Relaxed structures: SbOBr

In a sheet of SbOBr, every Sb atom was replaced by Y or Bi. Each began in the structure of SbOBr, and the atoms and the in-plane lattice relaxed within its symmetry.

A sheet of SbOBr, unstable to distortion according to a learned potential, relaxed in PBEsol (GPAW):
6
Lattice="3.7799 0 0 0 3.7799 0 0 0 18.5428" pbc="T T F"
Br 1.89 0 6.501
Sb 0 1.89 8.055
O 0 0 9.271
O 1.89 1.89 9.271
Sb 1.89 0 10.488
Br 0 1.89 12.042

A sheet of SbOBr, unstable to distortion according to a learned potential, relaxed in rev-vdW-DF2 (VASP):
6
Lattice="3.81 0 0 0 3.81 0 0 0 18.5428" pbc="T T F"
Br 1.905 0 6.458
Sb 0 1.905 8.045
O 0 0 9.271
O 1.905 1.905 9.271
Sb 1.905 0 10.498
Br 0 1.905 12.085

A sheet of YOBr, relaxed in PBEsol (GPAW):
6
Lattice="3.789 0 0 0 3.789 0 0 0 18.7939" pbc="T T F"
Br 1.895 0 6.624
Y 0 1.895 8.271
O 0 0 9.397
O 1.895 1.895 9.397
Y 1.895 0 10.522
Br 0 1.895 12.17

A sheet of YOBr, relaxed in rev-vdW-DF2 (VASP):
6
Lattice="3.82 0 0 0 3.82 0 0 0 18.7939" pbc="T T F"
Br 1.91 0 6.601
Y 0 1.91 8.26
O 0 0 9.397
O 1.91 1.91 9.397
Y 1.91 0 10.534
Br 0 1.91 12.193

A sheet of YOBr, relaxed in LDA (CP2K):
6
Lattice="3.7528 0 0 0 3.7528 0 0 0 18.7939" pbc="T T F"
Br 1.876 0 6.656
Y 0 1.876 8.272
O 0 0 9.397
O 1.876 1.876 9.397
Y 1.876 0 10.522
Br 0 1.876 12.138

A sheet of BiOBr, relaxed in PBEsol (GPAW):
6
Lattice="3.8897 0 0 0 3.8897 0 0 0 18.9441" pbc="T T F"
Br 1.945 0 6.644
Bi 0 1.945 8.213
O 0 0 9.472
O 1.945 1.945 9.472
Bi 1.945 0 10.731
Br 0 1.945 12.3

A sheet of BiOBr, relaxed in rev-vdW-DF2 (VASP):
6
Lattice="3.9205 0 0 0 3.9205 0 0 0 18.9441" pbc="T T F"
Br 1.96 0 6.605
Bi 0 1.96 8.203
O 0 0 9.472
O 1.96 1.96 9.472
Bi 1.96 0 10.741
Br 0 1.96 12.339

A sheet of YOBr, held on the lattice of SbOBr, relaxed in PBEsol (GPAW):
6
Lattice="3.78 0 0 0 3.78 0 0 0 18.5428" pbc="T T F"
Br 1.89 0 6.493
Y 0 1.89 8.142
O 0 0 9.271
O 1.89 1.89 9.271
Y 1.89 0 10.401
Br 0 1.89 12.05

A sheet of YOBr, held on the lattice of SbOBr, relaxed in rev-vdW-DF2 (VASP):
6
Lattice="3.8102 0 0 0 3.8102 0 0 0 18.5428" pbc="T T F"
Br 1.905 0 6.469
Y 0 1.905 8.131
O 0 0 9.271
O 1.905 1.905 9.271
Y 1.905 0 10.412
Br 0 1.905 12.074

A sheet of YOBr, held on the lattice of SbOBr, relaxed in LDA (CP2K):
6
Lattice="3.784 0 0 0 3.784 0 0 0 18.5428" pbc="T T F"
Br 1.892 0 6.55
Y 0 1.892 8.159
O 0 0 9.271
O 1.892 1.892 9.271
Y 1.892 0 10.384
Br 0 1.892 11.992
